Relaxed structures: GaAlN2

One point defect at a time was put into GaAlN2: Ga-on-Al antisite (site 2 of 3); Al interstitial. The perfect cell has 36 atoms. Its lattice was held, and the atoms relaxed.

A neutral Ga-on-Al antisite (site 2 of 3) in GaAlN2 (Cm), 36-atom cell, relaxed in PBEsol:
36
Lattice="-1.9411 0 7.201 -5.7765 -4.7223 -0.0112 5.7765 -4.7223 0.0112" pbc="T T T"
Ga 3.108 -6.299 0.401
Ga -2.663 -4.722 0.392
Ga 3.108 -3.146 0.401
Ga 0.422 -7.869 0.803
Ga 0.415 -4.722 0.81
Ga 0.422 -1.576 0.803
N 1.413 -6.295 1.344
N -4.366 -4.722 1.331
N 1.413 -3.15 1.344
N -1.283 -7.837 1.737
N -1.283 -1.608 1.737
N -1.29 -4.722 1.764
Al -1.399 -6.292 2.808
Ga 4.373 -4.722 2.822
Al -1.399 -3.153 2.808
Al 1.723 -6.302 3.21
Al -4.031 -4.722 3.194
Al 1.723 -3.142 3.21
N -3.086 -6.299 3.7
N 2.64 -4.722 3.737
N -3.086 -3.146 3.7
N 0.018 -6.299 4.056
N -5.717 -4.722 4.068
N 0.018 -3.145 4.056
Ga -0.108 -7.869 5.189
Ga -0.11 -4.722 5.183
Ga -0.108 -1.576 5.189
Al -2.778 -6.297 5.575
Al 2.991 -4.722 5.597
Al -2.778 -3.147 5.575
N -1.849 -7.872 6.081
N -1.85 -4.722 6.085
N -1.849 -1.573 6.081
N -4.447 -6.296 6.475
N 1.323 -4.722 6.491
N -4.447 -3.148 6.475

A neutral Al interstitial in GaAlN2 (Cm), 36-atom cell, spin-polarized, relaxed in PBEsol:
37
Lattice="-1.9411 0 7.201 -5.7765 -4.7223 -0.0112 5.7765 -4.7223 0.0112" pbc="T T T"
Ga -2.658 -4.653 0.348
Ga 3.119 -3.217 0.36
Ga 0.202 -8.004 0.831
Ga 2.011 -6.296 0.75
Ga 0.202 -4.588 0.831
Ga 0.671 -1.574 0.871
N -4.324 -4.646 1.32
N 1.452 -3.225 1.331
N -1.065 -1.574 1.693
N -1.437 -7.96 1.791
N 0.54 -6.296 1.819
N -1.437 -4.633 1.791
Al -1.251 -6.296 2.754
Al 4.371 -4.793 2.774
Al -1.406 -3.077 2.763
Al -4.006 -4.716 3.191
Al 1.771 -3.155 3.202
Al 1.618 -6.296 3.372
N 2.695 -4.77 3.648
N -3.082 -3.101 3.636
N -3.057 -6.296 3.682
N -5.764 -4.706 4.043
N 0.013 -3.164 4.055
N -0.035 -6.296 4.246
Ga -0.038 -1.574 5.156
Ga -0.038 -7.867 5.273
Ga -0.038 -4.726 5.273
Al 3.154 -4.629 5.433
Al -2.622 -3.241 5.422
Al -2.741 -6.296 5.551
N -1.794 -7.849 6.102
N -1.794 -4.744 6.102
N -1.884 -1.574 6.122
N 1.557 -4.642 6.345
N -4.219 -3.228 6.334
N -4.432 -6.296 6.493
Al -3.679 -1.574 7.122
